Relaxed structures: Mg2STe

Biaxial strain was applied to Mg2STe in the (0001) plane. Positive strain is tensile. Indices refer to the conventional cell of the ordered crystal (R3m). The atoms and the rest of the lattice relaxed, so that the only stress is the imposed one.

Mg2STe (R3m), relaxed in r2SCAN (VASP):
{"group": "R3m", "cell": {"a": 4.269, "c": 21.104}, "sites": [["Mg", "3a", 0, 0, 0.0003], ["Mg", "3a", 0, 0, 0.4807], ["S", "3a", 0, 0, 0.1161], ["Te", "3a", 0, 0, 0.6127]]}

Mg2STe (R3m), relaxed in LAK (VASP):
{"group": "R3m", "cell": {"a": 4.293, "c": 21.233}, "sites": [["Mg", "3a", 0, 0, 0.0005], ["Mg", "3a", 0, 0, 0.4807], ["S", "3a", 0, 0, 0.1158], ["Te", "3a", 0, 0, 0.6128]]}

Mg2STe (R3m), relaxed in AM05 (SIESTA):
{"group": "R3m", "cell": {"a": 4.309, "c": 21.236}, "sites": [["Mg", "3a", 0, 0, 0], ["Mg", "3a", 0, 0, 0.4806], ["S", "3a", 0, 0, 0.1164], ["Te", "3a", 0, 0, 0.6128]]}

Mg2STe (R3m), +1.5% biaxial strain in the (0001) plane, relaxed in r2SCAN (VASP):
{"group": "R3m", "cell": {"a": 4.333, "c": 20.882}, "sites": [["Mg", "3a", 0, 0, 0.48], ["Mg", "3a", 0, 0, 0.9996], ["S", "3a", 0, 0, 0.1166], ["Te", "3a", 0, 0, 0.6136]]}

Mg2STe (R3m), +1.5% biaxial strain in the (0001) plane, relaxed in PBEsol (VASP):
{"group": "R3m", "cell": {"a": 4.32, "c": 20.823}, "sites": [["Mg", "3a", 0, 0, 0.0002], ["Mg", "3a", 0, 0, 0.5204], ["S", "3a", 0, 0, 0.8829], ["Te", "3a", 0, 0, 0.3867]]}

Mg2STe (R3m), +1.5% biaxial strain in the (0001) plane, relaxed in LAK (VASP):
{"group": "R3m", "cell": {"a": 4.357, "c": 21.026}, "sites": [["Mg", "3a", 0, 0, 0.0002], ["Mg", "3a", 0, 0, 0.5199], ["S", "3a", 0, 0, 0.8837], ["Te", "3a", 0, 0, 0.3864]]}

Mg2STe (R3m), +1.5% biaxial strain in the (0001) plane, relaxed in AM05 (SIESTA):
{"group": "R3m", "cell": {"a": 4.373, "c": 20.99}, "sites": [["Mg", "3a", 0, 0, 0.0007], ["Mg", "3a", 0, 0, 0.5202], ["S", "3a", 0, 0, 0.883], ["Te", "3a", 0, 0, 0.3862]]}

Mg2STe (R3m), +3% biaxial strain in the (0001) plane, relaxed in r2SCAN (VASP):
{"group": "R3m", "cell": {"a": 4.397, "c": 20.664}, "sites": [["Mg", "3a", 0, 0, 0.0012], ["Mg", "3a", 0, 0, 0.5206], ["S", "3a", 0, 0, 0.8829], ["Te", "3a", 0, 0, 0.3855]]}

Mg2STe (R3m), +3% biaxial strain in the (0001) plane, relaxed in PBEsol (VASP):
{"group": "R3m", "cell": {"a": 4.384, "c": 20.58}, "sites": [["Mg", "3a", 0, 0, 0.001], ["Mg", "3a", 0, 0, 0.5212], ["S", "3a", 0, 0, 0.8823], ["Te", "3a", 0, 0, 0.3857]]}

Mg2STe (R3m), +3% biaxial strain in the (0001) plane, relaxed in LAK (VASP):
{"group": "R3m", "cell": {"a": 4.422, "c": 20.827}, "sites": [["Mg", "3a", 0, 0, 0.4796], ["Mg", "3a", 0, 0, 0.9991], ["S", "3a", 0, 0, 0.1166], ["Te", "3a", 0, 0, 0.6144]]}

Mg2STe (R3m), +3% biaxial strain in the (0001) plane, relaxed in AM05 (SIESTA):
{"group": "R3m", "cell": {"a": 4.438, "c": 20.751}, "sites": [["Mg", "3a", 0, 0, 0.0014], ["Mg", "3a", 0, 0, 0.521], ["S", "3a", 0, 0, 0.8825], ["Te", "3a", 0, 0, 0.3853]]}

Mg2STe (R3m), +4.5% biaxial strain in the (0001) plane, relaxed in r2SCAN (VASP):
{"group": "R3m", "cell": {"a": 4.461, "c": 20.452}, "sites": [["Mg", "3a", 0, 0, 0.0019], ["Mg", "3a", 0, 0, 0.5211], ["S", "3a", 0, 0, 0.8825], ["Te", "3a", 0, 0, 0.3846]]}

Mg2STe (R3m), +4.5% biaxial strain in the (0001) plane, relaxed in PBEsol (VASP):
{"group": "R3m", "cell": {"a": 4.447, "c": 20.343}, "sites": [["Mg", "3a", 0, 0, 0.4781], ["Mg", "3a", 0, 0, 0.9982], ["S", "3a", 0, 0, 0.1182], ["Te", "3a", 0, 0, 0.6152]]}

Mg2STe (R3m), +4.5% biaxial strain in the (0001) plane, relaxed in LAK (VASP):
{"group": "R3m", "cell": {"a": 4.486, "c": 20.635}, "sites": [["Mg", "3a", 0, 0, 0.4792], ["Mg", "3a", 0, 0, 0.9984], ["S", "3a", 0, 0, 0.1169], ["Te", "3a", 0, 0, 0.6152]]}

Mg2STe (R3m), +4.5% biaxial strain in the (0001) plane, relaxed in AM05 (SIESTA):
{"group": "R3m", "cell": {"a": 4.503, "c": 20.521}, "sites": [["Mg", "3a", 0, 0, 0.4784], ["Mg", "3a", 0, 0, 0.9978], ["S", "3a", 0, 0, 0.118], ["Te", "3a", 0, 0, 0.6156]]}

Mg2STe (R3m), +4.5% biaxial strain in the (0001) plane, other dimensions held, relaxed in r2SCAN (VASP):
{"group": "R3m", "cell": {"a": 4.461, "c": 21.104}, "sites": [["Mg", "3a", 0, 0, 0.0012], ["Mg", "3a", 0, 0, 0.5197], ["S", "3a", 0, 0, 0.8839], ["Te", "3a", 0, 0, 0.3853]]}

Mg2STe (R3m), +4.5% biaxial strain in the (0001) plane, other dimensions held, relaxed in PBEsol (VASP):
{"group": "R3m", "cell": {"a": 4.447, "c": 21.068}, "sites": [["Mg", "3a", 0, 0, 0.4799], ["Mg", "3a", 0, 0, 0.999], ["S", "3a", 0, 0, 0.1165], ["Te", "3a", 0, 0, 0.6144]]}

Mg2STe (R3m), +4.5% biaxial strain in the (0001) plane, other dimensions held, relaxed in LAK (VASP):
{"group": "R3m", "cell": {"a": 4.486, "c": 21.233}, "sites": [["Mg", "3a", 0, 0, 0.4803], ["Mg", "3a", 0, 0, 0.9991], ["S", "3a", 0, 0, 0.1158], ["Te", "3a", 0, 0, 0.6146]]}

Mg2STe (R3m), +4.5% biaxial strain in the (0001) plane, other dimensions held, relaxed in AM05 (SIESTA):
{"group": "R3m", "cell": {"a": 4.503, "c": 21.236}, "sites": [["Mg", "3a", 0, 0, 0.4801], ["Mg", "3a", 0, 0, 0.9985], ["S", "3a", 0, 0, 0.1163], ["Te", "3a", 0, 0, 0.6148]]}
